Relaxed structures: Cd4SSeTe2

One point defect at a time was put into Cd4SSeTe2: S vacancy; Te vacancy; Se-on-Te antisite. The perfect cell has 32 atoms. Its lattice was held, and the atoms relaxed.

Cd4SSeTe2 (Pmm2), relaxed in PBEsol (VASP):
{"group": "Pmm2", "cell": {"a": 4.411, "b": 8.831, "c": 6.197}, "sites": [["Cd", "1a", 0, 0, 0.7834], ["Cd", "1b", 0, 0.5, 0.7629], ["Cd", "2h", 0.5, 0.2416, 0.2265], ["S", "1c", 0.5, 0, 0.9985], ["Se", "1d", 0.5, 0.5, 0.0018], ["Te", "2g", 0, 0.2452, 0.5001]]}

A neutral S vacancy in Cd4SSeTe2 (Pmm2), 32-atom cell, relaxed in PBEsol (VASP):
31
Lattice="-8.8229 0 -6.1967 8.8229 0 -6.1967 0 -8.8306 -6.1967" pbc="T T T"
Te 0.047 -6.595 -15.503
Cd -2.159 -6.675 -13.767
Cd 2.319 -6.686 -13.828
Se 2.252 -4.311 -12.511
Se -2.193 -4.403 -12.365
Cd 0.102 -4.506 -10.97
Cd -4.464 -4.438 -10.904
Cd 4.359 -4.396 -10.904
Cd -0.755 -0.002 -10.671
Te -4.392 -6.814 -9.462
Te 4.431 -2.019 -9.462
Te 4.439 -6.67 -9.279
Te -4.384 -2.164 -9.279
Te 0.047 -2.239 -9.306
Te 0.203 -6.698 -9.164
Cd -2.178 -6.641 -7.71
Cd 6.645 -2.193 -7.71
Cd -2.159 -2.159 -7.57
Cd 2.319 -2.148 -7.631
Cd 2.425 -7.176 -7.351
Cd -6.398 -1.658 -7.351
Se 2.252 -4.523 -6.315
S 6.424 -0.002 -6.31
Se -2.193 -4.431 -6.168
S -2.218 -0.002 -6.191
S 2.127 -0.002 -6.213
Cd -4.781 -0.002 -5.352
Cd 4.279 -0.002 -4.855
Cd 0.102 -4.328 -4.773
Cd -0.074 -0.002 -4.775
Te 0.203 -2.136 -2.967

A neutral S vacancy in Cd4SSeTe2 (Pmm2), 32-atom cell, relaxed in LDA (CP2K):
31
Lattice="-8.7617 0 -6.1552 8.7617 0 -6.1552 0 -8.7698 -6.1552" pbc="T T T"
Te 0.049 -6.546 -15.398
Cd -2.149 -6.624 -13.68
Cd 2.304 -6.637 -13.732
Se 2.236 -4.265 -12.44
Se -2.182 -4.373 -12.277
Cd 0.106 -4.471 -10.907
Cd -4.444 -4.403 -10.836
Cd 4.317 -4.37 -10.836
Cd -0.693 -0.002 -10.634
Te -4.359 -6.763 -9.398
Te 4.403 -2.01 -9.398
Te 4.392 -6.622 -9.207
Te -4.37 -2.151 -9.207
Te 0.049 -2.227 -9.243
Te 0.207 -6.647 -9.105
Cd -2.156 -6.588 -7.657
Cd 6.606 -2.185 -7.657
Cd 2.304 -2.136 -7.577
Cd -2.149 -2.149 -7.525
Cd 2.397 -7.164 -7.284
Cd -6.364 -1.609 -7.284
Se 2.236 -4.508 -6.285
S 6.39 -0.002 -6.272
S -2.218 -0.002 -6.151
S 2.113 -0.002 -6.164
Se -2.182 -4.4 -6.122
Cd -4.757 -0.002 -5.304
Cd 0.106 -4.302 -4.752
Cd 4.262 -0.002 -4.815
Cd -0.084 -0.002 -4.738
Te 0.207 -2.126 -2.949

A neutral Te vacancy in Cd4SSeTe2 (Pmm2), 32-atom cell, relaxed in PBEsol (VASP):
31
Lattice="-8.8229 0 -6.1967 8.8229 0 -6.1967 0 -8.8306 -6.1967" pbc="T T T"
Cd 0 -8.78 -17.172
Te 0 -6.579 -15.397
Cd -2.287 -6.611 -13.741
Cd 2.287 -6.611 -13.741
Se -2.189 -4.357 -12.364
Se 2.189 -4.357 -12.364
Cd 0 -8.543 -11.348
Cd 0 -4.512 -10.867
Cd -4.374 -4.31 -10.86
Cd 4.374 -4.31 -10.86
Te -4.411 -6.66 -9.335
Te 4.411 -6.66 -9.335
Te 0 -2.19 -9.272
Te 0 -6.796 -9.213
Te -4.802 -2.158 -9.137
Te 4.802 -2.158 -9.137
Cd -7.431 -2.113 -7.684
Cd -2.354 -2.124 -7.732
Cd 2.354 -2.124 -7.732
Cd 7.431 -2.113 -7.684
Cd -2.283 -6.775 -7.552
Cd 2.283 -6.775 -7.552
Se -2.264 -4.395 -6.255
Se 2.264 -4.395 -6.255
S -2.243 -0.018 -6.229
S 2.243 -0.018 -6.229
S -6.639 -0.042 -6.139
S 6.639 -0.042 -6.139
Cd 0 -4.724 -5.035
Cd -4.455 -0.106 -4.795
Cd 4.455 -0.106 -4.795

A neutral Te vacancy in Cd4SSeTe2 (Pmm2), 32-atom cell, relaxed in LDA (CP2K):
31
Lattice="-8.7617 0 -6.1552 8.7617 0 -6.1552 0 -8.7698 -6.1552" pbc="T T T"
Cd 0 -8.712 -17.053
Te 0 -6.528 -15.292
Cd -2.269 -6.563 -13.646
Cd 2.269 -6.563 -13.646
Se -2.169 -4.316 -12.291
Se 2.169 -4.316 -12.291
Cd 0 -8.53 -11.229
Cd 0 -4.481 -10.799
Cd -4.338 -4.278 -10.795
Cd 4.338 -4.278 -10.795
Te -4.382 -6.613 -9.274
Te 4.382 -6.613 -9.274
Te 0 -2.174 -9.212
Te 0 -6.741 -9.147
Te -4.762 -2.145 -9.076
Te 4.762 -2.145 -9.076
Cd -7.382 -2.109 -7.667
Cd -2.332 -2.114 -7.67
Cd 2.332 -2.114 -7.67
Cd 7.382 -2.109 -7.667
Cd -2.266 -6.725 -7.499
Cd 2.266 -6.725 -7.499
Se -2.248 -4.364 -6.206
Se 2.248 -4.364 -6.206
S -2.228 -0.02 -6.18
S 2.228 -0.02 -6.18
S -6.6 -0.056 -6.113
S 6.6 -0.056 -6.113
Cd 0 -4.64 -4.967
Cd -4.432 -0.108 -4.765
Cd 4.432 -0.108 -4.765

A neutral Se-on-Te antisite in Cd4SSeTe2 (Pmm2), 32-atom cell, relaxed in PBEsol (VASP):
32
Lattice="-8.8229 0 -6.1967 8.8229 0 -6.1967 0 -8.8306 -6.1967" pbc="T T T"
Cd 0 -8.815 -17.247
Te 0 -6.635 -15.496
Cd -2.197 -6.719 -13.783
Cd 2.197 -6.719 -13.783
Se -2.188 -4.401 -12.435
Se 2.188 -4.401 -12.435
Cd -4.391 -4.411 -10.939
Cd 0 -4.426 -10.926
Cd 4.391 -4.411 -10.939
Te -4.413 -6.666 -9.296
Te 0 -6.687 -9.297
Te 4.413 -6.666 -9.296
Te -4.438 -2.168 -9.294
Te 0 -2.164 -9.296
Te 4.438 -2.168 -9.294
Cd -6.715 -2.134 -7.684
Cd 6.715 -2.134 -7.684
Cd -2.2 -6.676 -7.588
Cd 2.2 -6.676 -7.588
Cd -2.22 -2.137 -7.6
Cd 2.22 -2.137 -7.6
Se -2.187 -4.399 -6.174
Se 2.187 -4.399 -6.174
S -6.636 -0.017 -6.219
S -2.192 -0.02 -6.159
S 2.192 -0.02 -6.159
S 6.636 -0.017 -6.219
Cd -4.434 -0.009 -4.867
Cd 4.434 -0.009 -4.867
Cd 0 -0.091 -4.775
Cd 0 -4.309 -4.64
Se 0 -2.157 -3.099

A neutral Se-on-Te antisite in Cd4SSeTe2 (Pmm2), 32-atom cell, relaxed in LDA (CP2K):
32
Lattice="-8.7617 0 -6.1552 8.7617 0 -6.1552 0 -8.7698 -6.1552" pbc="T T T"
Cd 0 -8.754 -17.128
Te 0 -6.586 -15.392
Cd -2.182 -6.669 -13.69
Cd 2.182 -6.669 -13.69
Se -2.173 -4.37 -12.353
Se 2.173 -4.37 -12.353
Cd -4.361 -4.38 -10.873
Cd 0 -4.397 -10.859
Cd 4.361 -4.38 -10.873
Te -4.382 -6.616 -9.234
Te 0 -6.641 -9.235
Te 4.382 -6.616 -9.234
Te -4.408 -2.155 -9.232
Te 0 -2.152 -9.234
Te 4.408 -2.155 -9.232
Cd -6.671 -2.122 -7.634
Cd 6.671 -2.122 -7.634
Cd -2.184 -6.627 -7.536
Cd 2.184 -6.627 -7.536
Cd -2.204 -2.127 -7.548
Cd 2.204 -2.127 -7.548
S -6.59 -0.017 -6.178
S 6.59 -0.017 -6.178
Se -2.17 -4.369 -6.132
Se 2.17 -4.369 -6.132
S -2.177 -0.02 -6.117
S 2.177 -0.02 -6.117
Cd -4.402 -0.009 -4.829
Cd 4.402 -0.009 -4.829
Cd 0 -0.094 -4.738
Cd 0 -4.277 -4.609
Se 0 -2.145 -3.078
